Relaxed structures: W

In pure W, one W atom in 32 was replaced by Mn or Fe. All runs used one cell of 32 atoms, in which the atoms and the lattice relaxed.

Mn substituting for W in W (Im-3m), 1 in 32, spin-polarized, relaxed in PBEsol:
{"group": "Fm-3m", "cell": {"a": 12.585}, "sites": [["Mn", "4a", 0, 0, 0], ["W", "4b", 0, 0, 0.5], ["W", "8c", 0.25, 0.25, 0.25], ["W", "24d", 0, 0.25, 0.25], ["W", "24e", 0, 0, 0.2484], ["W", "32f", 0.1242, 0.1242, 0.1242], ["W", "32f", 0.1251, 0.1251, 0.3749]]}
